Relaxed structures: Ta6Zn7

Films of Ta6Zn7 with (10-11) faces were cut to different thicknesses. Each has the bulk's composition, and bare surfaces. The in-plane lattice was held at the bulk's, and all atoms relaxed.

Ta6Zn7 (R-3m), relaxed in r2SCAN:
{"group": "R-3m", "cell": {"a": 5.016, "c": 27.305}, "sites": [["Ta", "6c", 0, 0, 0.1648], ["Ta", "6c", 0, 0, 0.3506], ["Ta", "6c", 0, 0, 0.4545], ["Zn", "3a", 0, 0, 0], ["Zn", "18h", 0.0052, 0.5026, 0.4085]]}

Ta6Zn7 (R-3m), relaxed in PBEsol:
{"group": "R-3m", "cell": {"a": 4.99, "c": 27.159}, "sites": [["Ta", "6c", 0, 0, 0.1648], ["Ta", "6c", 0, 0, 0.3506], ["Ta", "6c", 0, 0, 0.4544], ["Zn", "3a", 0, 0, 0], ["Zn", "18h", 0.0052, 0.5026, 0.4086]]}

The (10-11) surface of Ta6Zn7 (R-3m), 4.3 Å film, relaxed in r2SCAN:
13
Lattice="5.0163 0 0 -2.5081 9.2163 0 0 0 16.879" pbc="T T F"
Zn 2.508 2.56 6.738
Ta 0 3.883 6.954
Ta 0 1.195 7.281
Zn -1.275 7.654 7.666
Zn 1.275 7.654 7.666
Ta 2.508 5.071 7.897
Zn 2.508 0.683 8.439
Ta 0 5.511 8.982
Zn 1.233 2.928 9.213
Zn 3.783 2.928 9.213
Ta 0 0.17 9.598
Ta 2.508 6.699 9.925
Zn 0 8.022 10.141

The (10-11) surface of Ta6Zn7 (R-3m), 4.3 Å film, relaxed in PBEsol:
13
Lattice="4.9902 0 0 -2.4951 9.1669 0 0 0 16.879" pbc="T T F"
Zn 2.495 2.543 6.737
Ta 0 3.889 6.978
Ta 0 1.187 7.292
Zn -1.265 7.609 7.659
Zn 1.265 7.609 7.659
Ta 2.495 5.051 7.872
Zn 2.495 0.679 8.439
Ta 0 5.474 9.007
Zn 1.23 2.916 9.219
Zn 3.76 2.916 9.219
Ta 0 0.171 9.587
Ta 2.495 6.636 9.901
Zn 0 7.982 10.142

The (10-11) surface of Ta6Zn7 (R-3m), 8.5 Å film, relaxed in r2SCAN:
26
Lattice="5.0163 0 0 -2.5081 9.2163 0 0 0 21.1469" pbc="T T F"
Zn 2.508 2.632 6.563
Ta 0 3.874 6.816
Ta 0 1.207 7.157
Zn -1.284 7.652 7.823
Zn 1.284 7.652 7.823
Ta 2.508 5.066 7.92
Zn 2.508 0.651 8.234
Zn 1.266 2.808 8.983
Zn 3.751 2.808 8.983
Ta 0 5.397 9.189
Ta 0 0.454 9.821
Zn 0 8.12 10.049
Ta 2.508 6.85 10.248
Ta 2.508 4.415 10.899
Zn 0 3.144 11.098
Ta 2.508 1.594 11.326
Ta 0 5.868 11.958
Zn -1.266 8.457 12.164
Zn 1.266 8.457 12.164
Zn 0 1.397 12.913
Ta 2.508 6.199 13.227
Zn 1.284 3.612 13.324
Zn 3.732 3.612 13.324
Ta 2.508 0.841 13.99
Ta 0 7.391 14.331
Zn 2.508 8.632 14.584

The (10-11) surface of Ta6Zn7 (R-3m), 8.5 Å film, relaxed in PBEsol:
26
Lattice="4.9902 0 0 -2.4951 9.1669 0 0 0 21.1469" pbc="T T F"
Zn 2.495 2.626 6.58
Ta 0 3.885 6.859
Ta 0 1.208 7.196
Zn -1.276 7.602 7.812
Zn 1.276 7.602 7.812
Ta 2.495 5.04 7.946
Zn 2.495 0.643 8.238
Zn 1.261 2.795 9.001
Zn 3.729 2.795 9.001
Ta 0 5.364 9.212
Ta 0 0.452 9.822
Zn 0 8.075 10.04
Ta 2.495 6.814 10.235
Ta 2.495 4.39 10.912
Zn 0 3.129 11.107
Ta 2.495 1.585 11.325
Ta 0 5.84 11.935
Zn -1.261 8.409 12.146
Zn 1.261 8.409 12.146
Zn 0 1.394 12.909
Ta 2.495 6.164 13.201
Zn 1.276 3.602 13.335
Zn 3.714 3.602 13.335
Ta 2.495 0.829 13.951
Ta 0 7.319 14.288
Zn 2.495 8.578 14.567

The (10-11) surface of Ta6Zn7 (R-3m), 12.8 Å film, relaxed in r2SCAN:
39
Lattice="5.0163 0 0 -2.5081 9.2163 0 0 0 25.4149" pbc="T T F"
Zn 2.508 2.633 6.537
Ta 0 3.868 6.774
Ta 0 1.201 7.124
Ta 2.508 5.078 7.924
Zn -1.284 7.658 7.868
Zn 1.284 7.658 7.868
Zn 2.508 0.638 8.25
Zn 1.265 2.802 8.925
Zn 3.751 2.802 8.925
Ta 0 5.398 9.166
Ta 0 0.456 9.824
Zn 0 8.114 10.109
Ta 2.508 6.851 10.299
Ta 2.508 4.407 10.83
Zn 0 3.16 11.001
Ta 2.508 1.605 11.235
Ta 0 5.815 11.981
Zn -1.238 8.43 12.241
Zn 1.238 8.43 12.241
Zn 0 1.365 12.707
Zn 1.271 3.517 13.174
Zn 3.746 3.517 13.174
Ta 2.508 6.132 13.434
Ta 2.508 1.126 14.18
Zn 2.508 8.788 14.414
Ta 0 7.54 14.585
Ta 0 5.096 15.116
Zn 2.508 3.833 15.306
Ta 0 2.274 15.591
Ta 2.508 6.549 16.249
Zn -1.243 9.145 16.49
Zn 1.243 9.145 16.49
Zn 2.508 2.092 17.165
Zn 1.224 4.289 17.547
Zn 3.792 4.289 17.547
Ta 0 6.869 17.491
Ta 0 1.53 18.29
Ta 2.508 8.079 18.641
Zn 2.508 0.098 18.877

The (10-11) surface of Ta6Zn7 (R-3m), 12.8 Å film, relaxed in PBEsol:
39
Lattice="4.9902 0 0 -2.4951 9.1669 0 0 0 25.4149" pbc="T T F"
Zn 2.495 2.625 6.561
Ta 0 3.871 6.827
Ta 0 1.202 7.167
Zn -1.276 7.614 7.874
Zn 1.276 7.614 7.874
Ta 2.495 5.055 7.954
Zn 2.495 0.635 8.268
Zn 1.261 2.79 8.953
Zn 3.729 2.79 8.953
Ta 0 5.372 9.192
Ta 0 0.452 9.836
Zn 0 8.072 10.116
Ta 2.495 6.82 10.298
Ta 2.495 4.388 10.848
Zn 0 3.149 11.013
Ta 2.495 1.595 11.245
Ta 0 5.789 11.984
Zn -1.232 8.382 12.24
Zn 1.232 8.382 12.24
Zn 0 1.358 12.707
Zn 1.263 3.501 13.175
Zn 3.727 3.501 13.175
Ta 2.495 6.094 13.43
Ta 2.495 1.121 14.17
Zn 2.495 8.734 14.401
Ta 0 7.495 14.567
Ta 0 5.063 15.117
Zn 2.495 3.811 15.299
Ta 0 2.264 15.579
Ta 2.495 6.511 16.223
Zn -1.234 9.093 16.462
Zn 1.234 9.093 16.462
Zn 2.495 2.081 17.147
Zn 1.219 4.269 17.541
Zn 3.771 4.269 17.541
Ta 0 6.828 17.461
Ta 0 1.514 18.248
Ta 2.495 8.012 18.588
Zn 2.495 0.091 18.854
